Computed properties of W3NbAs2P2 (P1)

W3NbAs2P2 was derived from W3MoP4 (Pm; itself made from WP by substitution) by replacing Mo by Nb, then making a 2 + 2 superlattice of P and As (010) planes (on the ordered crystal's own axes).

We optimised the atoms and lattice with plane-wave r2SCAN in VASP. For comparison we relaxed it with PBEsol (VASP) and the machine-learned potential PET-OMAD-S.

Computing times, on virtual CPUs of a shared Intel Xeon server
Method | k-points | One run
r2SCAN (VASP) | 5×5×5 | not given
r2SCAN (GPAW) | 5×5×5 | 8.2 min on 8 CPUs
PBEsol (VASP) | 5×5×5 | not given
SCAN (VASP) | 5×5×5 | not given
PET-OMAD-S | n/a | under 1 s on 1 CPU
One run is the wall time to compute the 16-atom cell from scratch, at fixed geometry with those k-points, plus any analysis of its bands, orbitals and charges, which differs between methods.

The formation energy's elemental references include orthorhombic P. The density of states is a broadened average over interpolated bands, and can be 20% or more from the value at the Fermi level itself.

The crystal is triclinic (P1). Its primitive cell in extended XYZ format, in Å:
16
Lattice="0.0249 -5.8463 -0.0067 -6.3396 0.013 0.0098 0.0096 -0.0075 -6.8725" pbc="T T T"
As -3.643 -4.155 -5.143
As -2.624 -1.756 -3.447
As -5.821 -1.028 -5.157
As -0.513 -4.732 -3.434
P -3.552 -4.018 -1.705
P -2.718 -1.813 -0.003
P -5.971 -1.069 -1.691
P -0.408 -4.741 -0.02
Nb -5.142 -2.852 -0.053
Nb -5.141 -2.838 -3.36
W -1.951 -0.078 -5.337
W -1.995 -0.047 -1.56
W -1.138 -2.992 -5.293
W -1.174 -2.984 -1.603
W -4.331 -5.805 -0.195
W -4.337 -5.802 -3.208

Method | Formation energy (eV/atom) | Volume per atom (Å³) | Bulk modulus (GPa) | Density of states within 0.4 eV of E_F (states/eV per atom)
r2SCAN | −0.358 | 15.92 | n/a | 0.45
PBEsol | −0.390 | 15.58 | n/a | 0.47
PET-OMAD-S | −0.372 | 15.55 | 186 | n/a

It has no band gap in r2SCAN, and the states at the Fermi level are mainly W d.

At 0 K, PET-OMAD-S finds no imaginary vibration at the zone centre.